Relaxed structures: Th2NAsO

In Th2NAsO, a fraction x of the N atoms was replaced by P. Every composition used one cell of 10 atoms with 2 of these sites, and the atoms and the lattice relaxed.

Th4PNAs2O2 (Pm), unstable to distortion according to a learned potential, relaxed in r2SCAN (VASP) (doubtful: this method may have relaxed the cell to another structure than the given one):
{"group": "Pm", "cell": {"a": 7.078, "b": 4.16, "c": 7.717, "beta": 95.23}, "sites": [["As", "1a", 0.2773, 0, 0.679], ["As", "1b", 0.3126, 0.5, 0.1672], ["N", "1a", 0.7064, 0, 0.9057], ["O", "1b", 0.6473, 0.5, 0.5372], ["O", "1b", 0.9449, 0.5, 0.8278], ["P", "1a", 0.8867, 0, 0.3081], ["Th", "1a", 0.0226, 0, 0.9752], ["Th", "1a", 0.5157, 0, 0.3879], ["Th", "1b", 0.5861, 0.5, 0.8445], ["Th", "1b", 0.9914, 0.5, 0.5341]]}
